Relaxed structures: HfTi2S6

Biaxial strain was applied to HfTi2S6 in the (0001) plane. Positive strain is tensile. The atoms and the rest of the lattice relaxed, so that the only stress is the imposed one.

HfTi2S6 (P-31m), relaxed in LDA (VASP):
{"group": "P-31m", "cell": {"a": 5.896, "c": 5.5}, "sites": [["Hf", "1a", 0, 0, 0], ["S", "6k", 0, 0.3448, 0.26], ["Ti", "2c", "1/3", "2/3", 0]]}

HfTi2S6 (P-31m), relaxed in vdW-DF-cx (SIESTA):
{"group": "P-31m", "cell": {"a": 5.996, "c": 5.686}, "sites": [["Hf", "1a", 0, 0, 0], ["S", "6k", 0, 0.3441, 0.2533], ["Ti", "2c", "1/3", "2/3", 0]]}

HfTi2S6 (P-31m), -0.5% biaxial strain in the (0001) plane, relaxed in r2SCAN+D3(BJ) (our DFT code):
{"group": "P-31m", "cell": {"a": 6.005, "c": 5.772}, "sites": [["Hf", "1a", 0, 0, 0], ["S", "6k", 0, 0.3447, 0.2462], ["Ti", "2c", "1/3", "2/3", 0]]}

HfTi2S6 (P-31m), -0.5% biaxial strain in the (0001) plane, relaxed in rVV10 (our DFT code):
{"group": "P-31m", "cell": {"a": 6.071, "c": 5.78}, "sites": [["Hf", "1a", 0, 0, 0], ["S", "6k", 0, 0.3448, 0.249], ["Ti", "2c", "1/3", "2/3", 0]]}

HfTi2S6 (P-31m), -0.5% biaxial strain in the (0001) plane, relaxed in HSE06+D3(BJ) (our DFT code):
{"group": "P-31m", "cell": {"a": 5.928, "c": 5.58}, "sites": [["Hf", "1a", 0, 0, 0], ["S", "6k", 0, 0.3462, 0.255], ["Ti", "2c", "1/3", "2/3", 0]]}

HfTi2S6 (P-31m), -0.5% biaxial strain in the (0001) plane, relaxed in vdW-DF-cx (SIESTA):
{"group": "P-31m", "cell": {"a": 5.966, "c": 5.697}, "sites": [["Hf", "1a", 0, 0, 0], ["S", "6k", 0, 0.3442, 0.2541], ["Ti", "2c", "1/3", "2/3", 0]]}

HfTi2S6 (P-31m), -1% biaxial strain in the (0001) plane, relaxed in r2SCAN+D3(BJ) (our DFT code):
{"group": "P-31m", "cell": {"a": 5.974, "c": 5.783}, "sites": [["Hf", "1a", 0, 0, 0], ["S", "6k", 0, 0.3447, 0.2469], ["Ti", "2c", "1/3", "2/3", 0]]}

HfTi2S6 (P-31m), -1% biaxial strain in the (0001) plane, relaxed in rVV10 (our DFT code):
{"group": "P-31m", "cell": {"a": 6.04, "c": 5.794}, "sites": [["Hf", "1a", 0, 0, 0], ["S", "6k", 0, 0.3448, 0.2496], ["Ti", "2c", "1/3", "2/3", 0]]}

HfTi2S6 (P-31m), -1% biaxial strain in the (0001) plane, relaxed in HSE06+D3(BJ) (our DFT code):
{"group": "P-31m", "cell": {"a": 5.898, "c": 5.592}, "sites": [["Hf", "1a", 0, 0, 0], ["S", "6k", 0, 0.3462, 0.2557], ["Ti", "2c", "1/3", "2/3", 0]]}

HfTi2S6 (P-31m), -1% biaxial strain in the (0001) plane, relaxed in vdW-DF-cx (SIESTA):
{"group": "P-31m", "cell": {"a": 5.936, "c": 5.708}, "sites": [["Hf", "1a", 0, 0, 0], ["S", "6k", 0, 0.3442, 0.2548], ["Ti", "2c", "1/3", "2/3", 0]]}

HfTi2S6 (P-31m), -1.5% biaxial strain in the (0001) plane, relaxed in r2SCAN+D3(BJ) (our DFT code):
{"group": "P-31m", "cell": {"a": 5.944, "c": 5.795}, "sites": [["Hf", "1a", 0, 0, 0], ["S", "6k", 0, 0.3448, 0.2476], ["Ti", "2c", "1/3", "2/3", 0]]}

HfTi2S6 (P-31m), -1.5% biaxial strain in the (0001) plane, relaxed in rVV10 (our DFT code):
{"group": "P-31m", "cell": {"a": 6.01, "c": 5.811}, "sites": [["Hf", "1a", 0, 0, 0], ["S", "6k", 0, 0.3449, 0.2501], ["Ti", "2c", "1/3", "2/3", 0]]}

HfTi2S6 (P-31m), -1.5% biaxial strain in the (0001) plane, relaxed in LDA (VASP):
{"group": "P-31m", "cell": {"a": 5.807, "c": 5.558}, "sites": [["Hf", "1a", 0, 0, 0], ["S", "6k", 0, 0.3448, 0.2615], ["Ti", "2c", "1/3", "2/3", 0]]}

HfTi2S6 (P-31m), -1.5% biaxial strain in the (0001) plane, relaxed in HSE06+D3(BJ) (our DFT code):
{"group": "P-31m", "cell": {"a": 5.868, "c": 5.602}, "sites": [["Hf", "1a", 0, 0, 0], ["S", "6k", 0, 0.3463, 0.2565], ["Ti", "2c", "1/3", "2/3", 0]]}

HfTi2S6 (P-31m), -1.5% biaxial strain in the (0001) plane, relaxed in vdW-DF-cx (SIESTA):
{"group": "P-31m", "cell": {"a": 5.906, "c": 5.718}, "sites": [["Hf", "1a", 0, 0, 0], ["S", "6k", 0, 0.3442, 0.2557], ["Ti", "2c", "1/3", "2/3", 0]]}

HfTi2S6 (P-31m), -1.5% biaxial strain in the (0001) plane, other dimensions held, relaxed in r2SCAN+D3(BJ) (our DFT code):
{"group": "P-31m", "cell": {"a": 5.944, "c": 5.759}, "sites": [["Hf", "1a", 0, 0, 0], ["S", "6k", 0, 0.3448, 0.249], ["Ti", "2c", "1/3", "2/3", 0]]}

HfTi2S6 (P-31m), -1.5% biaxial strain in the (0001) plane, other dimensions held, relaxed in rVV10 (our DFT code):
{"group": "P-31m", "cell": {"a": 6.01, "c": 5.765}, "sites": [["Hf", "1a", 0, 0, 0], ["S", "6k", 0, 0.3449, 0.2518], ["Ti", "2c", "1/3", "2/3", 0]]}

HfTi2S6 (P-31m), -1.5% biaxial strain in the (0001) plane, other dimensions held, relaxed in HSE06+D3(BJ) (our DFT code):
{"group": "P-31m", "cell": {"a": 5.868, "c": 5.573}, "sites": [["Hf", "1a", 0, 0, 0], ["S", "6k", 0, 0.3462, 0.2576], ["Ti", "2c", "1/3", "2/3", 0]]}

HfTi2S6 (P-31m), -1.5% biaxial strain in the (0001) plane, other dimensions held, relaxed in vdW-DF-cx (SIESTA):
{"group": "P-31m", "cell": {"a": 5.906, "c": 5.685}, "sites": [["Hf", "1a", 0, 0, 0], ["S", "6k", 0, 0.3442, 0.257], ["Ti", "2c", "1/3", "2/3", 0]]}
